Relaxed structures: BaLaCuS3

In BaLaCuS3, one S atom in 24 (site 1 of 3) was replaced by Cl or As. All runs used one cell of 48 atoms, in which the atoms and the lattice relaxed.

BaLaCuS3 (Pnma), relaxed in r2SCAN+D4:
{"group": "Pnma", "cell": {"a": 11.324, "b": 4.227, "c": 11.785}, "sites": [["Ba", "4c", 0.1829, 0.25, 0.0085], ["Cu", "4c", 0.2467, 0.75, 0.7916], ["La", "4c", 0.0114, 0.25, 0.6811], ["S", "4c", 0.0514, 0.75, 0.8499], ["S", "4c", 0.1126, 0.25, 0.4407], ["S", "4c", 0.2248, 0.75, 0.2053]]}

Cl substituting for S (site 1 of 3) in BaLaCuS3 (Pnma), 1 in 24, relaxed in r2SCAN:
48
Lattice="0 -8.469 0 11.3843 0 -0.0088 -0.0092 4.2345 11.847" pbc="T T T"
Ba 9.332 -5.314 0.087
Ba 9.332 -1.038 0.087
S 4.435 -5.267 0.692
S 4.435 -1.085 0.692
S 0.593 -5.293 1.778
S 0.593 -1.059 1.778
La 5.821 -7.41 2.142
La 5.756 -3.176 2.279
S 8.81 -7.41 2.432
S 8.781 -3.176 2.386
Cu 2.82 -5.286 2.466
Cu 2.82 -1.066 2.466
Cu 8.484 -5.275 3.43
Cu 8.484 -1.077 3.43
S 3.102 -3.176 3.498
S 3.127 1.059 3.46
La 0.098 -3.176 3.77
La 0.119 1.059 3.779
S 6.278 -5.3 4.176
S 6.278 -1.052 4.176
S 10.074 -5.286 5.215
S 10.074 -1.066 5.215
Ba 3.598 -5.308 5.82
Ba 3.598 -1.044 5.82
Ba 7.775 -3.176 6.045
Ba 7.752 1.059 5.99
S 1.289 -3.176 6.622
S 1.288 1.059 6.628
S 5.078 -3.176 7.679
S 5.094 1.059 7.729
La 11.266 -5.285 8.055
La 11.266 -1.067 8.055
S 8.223 -5.318 8.402
Cu 2.864 -3.176 8.408
S 8.223 -1.033 8.402
Cu 2.875 1.059 8.412
Cu 8.835 1.059 9.066
Cu 8.581 -3.176 9.377
S 2.547 -1.065 9.413
S 2.547 3.182 9.413
La 5.477 -1.117 9.661
La 5.477 3.235 9.661
S 10.794 -3.176 10.064
S 10.831 1.059 10.095
S 6.965 -3.176 11.128
Cl 6.951 1.059 11.206
Ba 2.076 -3.176 11.77
Ba 2.085 1.059 11.764

Cl substituting for S (site 1 of 3) in BaLaCuS3 (Pnma), 1 in 24, relaxed in PBEsol:
48
Lattice="0 -8.339 0 11.1867 0 -0.0078 -0.0082 4.1695 11.6858" pbc="T T T"
Ba 9.173 -5.232 0.084
Ba 9.173 -1.023 0.084
S 4.357 -5.186 0.671
S 4.357 -1.068 0.671
S 0.581 -5.211 1.747
S 0.581 -1.043 1.747
La 5.726 -7.297 2.115
La 5.669 -3.127 2.242
S 8.644 -3.127 2.345
S 8.669 -7.297 2.388
Cu 2.784 -5.203 2.429
Cu 2.784 -1.051 2.429
Cu 8.347 -5.195 3.386
Cu 8.347 -1.059 3.386
S 3.082 1.042 3.425
S 3.059 -3.127 3.463
La 0.106 -3.127 3.72
La 0.124 1.042 3.728
S 6.165 -5.22 4.125
S 6.165 -1.034 4.125
S 9.897 -5.206 5.156
S 9.897 -1.049 5.156
Ba 3.536 -5.225 5.744
Ba 3.536 -1.029 5.744
Ba 7.62 1.042 5.909
Ba 7.64 -3.127 5.959
S 1.268 -3.127 6.52
S 1.266 1.042 6.526
S 4.996 -3.127 7.57
S 5.011 1.042 7.616
La 11.059 -5.204 7.945
La 11.059 -1.05 7.945
S 8.067 -5.231 8.275
Cu 2.807 -3.127 8.291
S 8.067 -1.023 8.275
Cu 2.815 1.042 8.294
Cu 8.658 1.042 8.971
Cu 8.424 -3.127 9.251
S 2.489 -1.047 9.295
S 2.489 3.132 9.295
La 5.379 -1.098 9.531
La 5.379 3.182 9.531
S 10.614 -3.127 9.935
S 10.65 1.042 9.965
S 6.845 -3.127 10.991
Cl 6.836 1.042 11.052
Ba 2.042 -3.127 11.611
Ba 2.048 1.042 11.607

Cl substituting for S (site 1 of 3) in BaLaCuS3 (Pnma), 1 in 24, relaxed in r2SCAN+D4:
48
Lattice="0 -8.4382 0 11.3389 0 -0.0078 -0.0082 4.2191 11.7951" pbc="T T T"
Ba 9.295 -5.294 0.086
Ba 9.295 -1.034 0.086
S 4.417 -5.247 0.684
S 4.417 -1.082 0.684
S 0.587 -5.273 1.767
S 0.587 -1.055 1.767
La 5.802 -7.383 2.131
La 5.74 -3.164 2.266
S 8.779 -7.383 2.421
S 8.749 -3.164 2.375
Cu 2.809 -5.266 2.456
Cu 2.809 -1.063 2.456
Cu 8.45 -5.256 3.414
Cu 8.45 -1.072 3.414
S 3.117 1.055 3.447
S 3.093 -3.164 3.485
La 0.102 -3.164 3.756
La 0.122 1.055 3.765
S 6.25 -5.281 4.162
S 6.25 -1.047 4.162
S 10.033 -5.267 5.198
S 10.033 -1.062 5.198
Ba 3.584 -5.288 5.796
Ba 3.584 -1.04 5.796
Ba 7.744 -3.164 6.018
Ba 7.721 1.055 5.965
S 1.285 -3.164 6.587
S 1.284 1.055 6.594
S 5.061 -3.164 7.643
S 5.079 1.055 7.693
La 11.217 -5.265 8.018
La 11.217 -1.063 8.018
S 8.187 -5.297 8.365
Cu 2.853 -3.164 8.371
S 8.187 -1.031 8.365
Cu 2.864 1.055 8.376
Cu 8.795 1.055 9.033
Cu 8.548 -3.164 9.334
S 2.534 -1.061 9.373
S 2.534 3.17 9.373
La 5.455 -1.112 9.621
La 5.455 3.222 9.621
S 10.756 -3.164 10.025
S 10.79 1.055 10.056
S 6.94 -3.164 11.086
Cl 6.928 1.055 11.158
Ba 2.07 -3.164 11.719
Ba 2.077 1.055 11.713

As substituting for S (site 1 of 3) in BaLaCuS3 (Pnma), 1 in 24, spin-polarized, relaxed in r2SCAN:
48
Lattice="0 -8.4934 0 11.4154 0 0.0166 0.0174 4.2467 11.8483" pbc="T T T"
Ba 9.34 -5.323 0.133
Ba 9.34 -1.047 0.133
S 4.408 -5.316 0.733
S 4.408 -1.054 0.733
S 0.597 -5.307 1.797
S 0.597 -1.063 1.797
La 5.845 -7.432 2.139
La 5.838 -3.185 2.161
S 8.851 -7.432 2.467
Cu 2.817 -5.305 2.478
S 8.863 -3.185 2.482
Cu 2.817 -1.065 2.478
Cu 8.536 -5.307 3.485
S 3.135 -3.185 3.49
Cu 8.536 -1.063 3.485
S 3.137 1.062 3.484
La 0.117 -3.185 3.783
La 0.127 1.062 3.786
S 6.309 -5.314 4.149
S 6.309 -1.056 4.149
S 10.13 -5.312 5.252
S 10.13 -1.058 5.252
Ba 3.633 -5.313 5.817
Ba 3.633 -1.057 5.817
Ba 7.797 -3.185 6.027
Ba 7.785 1.062 6.024
S 1.303 -3.185 6.623
S 1.297 1.062 6.628
S 5.119 -3.185 7.657
S 5.11 1.062 7.681
La 11.326 -5.303 8.084
La 11.326 -1.068 8.084
S 8.317 -5.317 8.4
Cu 2.907 -3.185 8.382
S 8.317 -1.053 8.4
Cu 2.9 1.062 8.382
Cu 8.607 -3.185 9.401
S 2.572 -1.067 9.412
Cu 8.647 1.062 9.358
S 2.572 3.19 9.412
La 5.552 -1.082 9.7
La 5.552 3.206 9.7
S 10.846 -3.185 10.075
S 10.868 1.062 10.069
S 7.006 -3.185 11.139
As 6.985 1.062 11.134
Ba 2.099 -3.185 11.755
Ba 2.123 1.062 11.751

As substituting for S (site 1 of 3) in BaLaCuS3 (Pnma), 1 in 24, spin-polarized, relaxed in PBEsol:
48
Lattice="0 -8.3622 0 11.2227 0 0.0168 0.0175 4.1811 11.6854" pbc="T T T"
Ba 9.188 -5.243 0.123
Ba 9.188 -1.028 0.123
S 4.331 -5.238 0.712
S 4.331 -1.033 0.712
S 0.582 -5.225 1.767
S 0.582 -1.047 1.767
La 5.76 -7.317 2.109
La 5.742 -3.136 2.126
S 8.717 -7.317 2.424
Cu 2.775 -5.225 2.448
S 8.716 -3.136 2.426
Cu 2.775 -1.047 2.448
Cu 8.399 -5.224 3.435
Cu 8.399 -1.048 3.435
S 3.099 1.045 3.45
S 3.093 -3.136 3.455
La 0.124 -3.136 3.732
La 0.137 1.045 3.736
S 6.196 -5.232 4.099
S 6.196 -1.04 4.099
S 9.955 -5.229 5.187
S 9.955 -1.043 5.187
Ba 3.572 -5.232 5.744
Ba 3.572 -1.04 5.744
Ba 7.663 -3.136 5.944
Ba 7.655 1.045 5.945
S 1.281 -3.136 6.518
S 1.277 1.045 6.524
S 5.035 -3.136 7.551
S 5.031 1.045 7.583
La 11.117 -5.223 7.969
La 11.117 -1.049 7.969
S 8.159 -5.23 8.269
Cu 2.845 -3.136 8.267
S 8.159 -1.041 8.269
Cu 2.84 1.045 8.269
Cu 8.512 1.045 9.23
Cu 8.46 -3.136 9.266
S 2.515 -1.05 9.291
S 2.515 3.141 9.291
La 5.453 -1.069 9.572
La 5.453 3.16 9.572
S 10.671 -3.136 9.938
S 10.696 1.045 9.936
S 6.897 -3.136 11.001
As 6.872 1.045 11.006
Ba 2.065 -3.136 11.595
Ba 2.091 1.045 11.59

As substituting for S (site 1 of 3) in BaLaCuS3 (Pnma), 1 in 24, spin-polarized, relaxed in r2SCAN+D4:
48
Lattice="0 -8.4629 0 11.3743 0 0.0161 0.0168 4.2315 11.7998" pbc="T T T"
Ba 9.309 -5.304 0.129
Ba 9.309 -1.043 0.129
S 4.391 -5.298 0.724
S 4.391 -1.049 0.724
S 0.592 -5.288 1.786
S 0.592 -1.059 1.786
La 5.827 -7.405 2.129
La 5.819 -3.174 2.15
S 8.822 -7.405 2.455
Cu 2.807 -5.286 2.47
S 8.832 -3.174 2.467
Cu 2.807 -1.061 2.47
Cu 8.505 -5.288 3.467
S 3.127 -3.174 3.478
Cu 8.505 -1.06 3.467
S 3.129 1.058 3.473
La 0.122 -3.174 3.769
La 0.131 1.058 3.773
S 6.283 -5.294 4.136
S 6.283 -1.053 4.136
S 10.092 -5.293 5.234
S 10.092 -1.055 5.234
Ba 3.62 -5.294 5.795
Ba 3.62 -1.053 5.795
Ba 7.769 -3.174 6.002
Ba 7.755 1.058 5.998
S 1.299 -3.174 6.59
S 1.293 1.058 6.595
S 5.103 -3.174 7.624
S 5.094 1.058 7.649
La 11.28 -5.283 8.047
La 11.28 -1.064 8.047
Cu 2.889 1.058 8.349
S 8.283 -5.297 8.362
Cu 2.896 -3.174 8.35
S 8.283 -1.05 8.362
Cu 8.615 1.058 9.319
Cu 8.576 -3.174 9.36
S 2.559 -1.063 9.375
S 2.559 3.179 9.375
La 5.528 -1.079 9.664
La 5.528 3.195 9.664
S 10.81 -3.174 10.035
S 10.832 1.058 10.029
S 6.983 -3.174 11.1
As 6.963 1.058 11.095
Ba 2.09 -3.174 11.708
Ba 2.116 1.058 11.702
